Relaxed structures: Mg5ZnO6

In Mg5ZnO6, every Mg atom was replaced by Cu, Cd or Sn. Each began in the structure of Mg5ZnO6, and the atoms and the lattice relaxed within its symmetry.

Mg5ZnO6 (P-3m1), relaxed in PBEsol (VASP):
{"group": "P-3m1", "cell": {"a": 2.986, "c": 14.604}, "sites": [["Mg", "1a", 0, 0, 0], ["Mg", "2d", "1/3", "2/3", 0.1662], ["Mg", "2d", "1/3", "2/3", 0.6675], ["O", "2c", 0, 0, 0.2493], ["O", "2d", "1/3", "2/3", 0.4137], ["O", "2d", "1/3", "2/3", 0.9169], ["Zn", "1b", 0, 0, 0.5]]}
